Relaxed structures: Ru3Rh2NiAl6

One point defect at a time was put into Ru3Rh2NiAl6: Al vacancy (next to 2 Ni, 2 Rh and 4 Ru); Ru vacancy (14-fold site); Al-on-Ru antisite (8-fold site). The perfect cell has 24 atoms. Its lattice was held, and the atoms relaxed.

Ru3Rh2NiAl6 (C2/m), relaxed in PBE (Quantum ESPRESSO):
{"group": "C2/m", "cell": {"a": 7.31, "b": 12.649, "c": 4.213, "beta": 125.2}, "sites": [["Al", "4i", 0.2499, 0, 0.7494], ["Al", "8j", 0.25, 0.3334, 0.7497], ["Ni", "2d", 0, 0.5, 0.5], ["Rh", "4h", 0, 0.1671, 0.5], ["Ru", "2a", 0, 0, 0], ["Ru", "4g", 0, 0.3371, 0]]}

A neutral Al vacancy (next to 2 Ni, 2 Rh and 4 Ru) in Ru3Rh2NiAl6 (C2/m), 24-atom cell, relaxed in PBE (Quantum ESPRESSO):
23
Lattice="-2.1067 -2.9865 -6.3245 2.1067 2.9865 -6.3245 4.2133 -5.973 0" pbc="T T T"
Ru 2.093 -3.028 -10.67
Al 0.007 -1.497 -10.566
Al 4.193 -4.465 -10.537
Al 2.124 -1.533 -8.471
Al 2.1 -4.483 -8.43
Rh -0.003 -2.979 -8.445
Rh 4.217 -3 -8.443
Ru 0.011 -0.012 -8.388
Ru 2.062 -8.894 -6.324
Ni 2.1 -5.968 -6.324
Al 4.215 -4.461 -6.324
Al -0.001 -4.426 -6.324
Ru 2.153 -2.934 -6.324
Al 0.006 -1.493 -6.324
Ni 2.114 -0.014 -6.324
Ru 0.011 -0.012 -4.261
Al 2.1 -4.483 -4.219
Rh -0.003 -2.979 -4.204
Rh 4.217 -3 -4.206
Al 2.124 -1.533 -4.178
Al 4.193 -4.465 -2.112
Al 0.007 -1.497 -2.083
Ru 2.093 -3.028 -1.978

A neutral Ru vacancy (14-fold site) in Ru3Rh2NiAl6 (C2/m), 24-atom cell, relaxed in PBE (Quantum ESPRESSO):
23
Lattice="-2.1067 -2.9865 -6.3245 2.1067 2.9865 -6.3245 4.2133 -5.973 0" pbc="T T T"
Ru 2.107 -2.987 -10.606
Al 4.216 -4.477 -10.55
Al -0.002 -1.496 -10.55
Al 2.083 -4.498 -8.432
Rh 0.017 -3 -8.436
Rh 4.197 -2.973 -8.436
Al 2.13 -1.475 -8.432
Ru 0 0 -8.387
Al 0.004 -4.509 -6.365
Al 4.209 -1.464 -6.365
Ni 2.133 -5.974 -6.299
Al 4.21 -4.491 -6.311
Ru 2.107 -2.987 -6.324
Al 0.003 -1.482 -6.311
Ni 2.08 0.001 -6.299
Al 2.108 -4.465 -4.195
Rh -0.007 -2.99 -4.22
Rh 4.22 -2.983 -4.22
Al 2.105 -1.508 -4.195
Ru 0 0 -4.206
Al 4.184 -4.445 -2.105
Al 0.029 -1.529 -2.105
Ru 0 0 -0.053

A neutral Al-on-Ru antisite (8-fold site) in Ru3Rh2NiAl6 (C2/m), 24-atom cell, relaxed in PBE (Quantum ESPRESSO):
{"group": "C2/m", "cell": {"a": 7.31, "b": 12.649, "c": 7.31, "beta": 109.6}, "sites": [["Al", "2a", 0, 0, 0], ["Al", "4i", 0.1079, 0.5, 0.869], ["Al", "4i", 0.1305, 0, 0.3935], ["Al", "8j", 0.1249, 0.3333, 0.3754], ["Al", "8j", 0.1308, 0.1728, 0.8687], ["Ni", "4i", 0.2448, 0, 0.7578], ["Rh", "8j", 0.2416, 0.1608, 0.2436], ["Ru", "2d", 0, 0.5, 0.5], ["Ru", "4g", 0, 0.3355, 0], ["Ru", "4h", 0, 0.1645, 0.5]]}
